Relaxed structures: V2CGe

The crystal structure of V2CGe was changed from P63/mmc to C2/m or R3m. The composition was held, and the atoms and the lattice relaxed within each structure's symmetry.

V2CGe (P63/mmc), relaxed in SG4 (VASP):
{"group": "P6_3/mmc", "cell": {"a": 2.964, "c": 12.122}, "sites": [["C", "2a", 0, 0, 0], ["Ge", "2c", "1/3", "2/3", 0.25], ["V", "4f", "1/3", "2/3", 0.5883]]}

V2CGe (P63/mmc), relaxed in BLYP (Quantum ESPRESSO):
{"group": "P6_3/mmc", "cell": {"a": 3.071, "c": 12.217}, "sites": [["C", "2a", 0, 0, 0], ["Ge", "2c", "1/3", "2/3", 0.25], ["V", "4f", "1/3", "2/3", 0.5872]]}

V2CGe (C2/m), relaxed in PBEsol (our DFT code):
{"group": "C2/m", "cell": {"a": 5.033, "b": 2.958, "c": 6.488, "beta": 102.39}, "sites": [["C", "2d", 0, 0.5, 0.5], ["Ge", "2a", 0, 0, 0], ["V", "4i", 0.2101, 0, 0.6682]]}

V2CGe (R3m), relaxed in PBEsol (our DFT code):
{"group": "R3m", "cell": {"a": 2.942, "c": 18.393}, "sites": [["C", "3a", 0, 0, 0.6084], ["Ge", "3a", 0, 0, 0.4403], ["V", "3a", 0, 0, 0.0004], ["V", "3a", 0, 0, 0.2154]]}

V2CGe (R3m), relaxed in SG4 (VASP):
{"group": "R3m", "cell": {"a": 2.939, "c": 18.435}, "sites": [["C", "3a", 0, 0, 0.3916], ["Ge", "3a", 0, 0, 0.5597], ["V", "3a", 0, 0, 0.7846], ["V", "3a", 0, 0, 0.9996]]}

V2CGe (R3m), relaxed in BLYP (Quantum ESPRESSO):
{"group": "R3m", "cell": {"a": 3.038, "c": 18.673}, "sites": [["C", "3a", 0, 0, 0.3913], ["Ge", "3a", 0, 0, 0.5599], ["V", "3a", 0, 0, 0.0002], ["V", "3a", 0, 0, 0.784]]}

V2CGe (R3m), relaxed in rSCAN (GPAW):
{"group": "R3m", "cell": {"a": 2.97, "c": 18.374}, "sites": [["C", "3a", 0, 0, 0.6086], ["Ge", "3a", 0, 0, 0.4401], ["V", "3a", 0, 0, 0.0007], ["V", "3a", 0, 0, 0.2151]]}
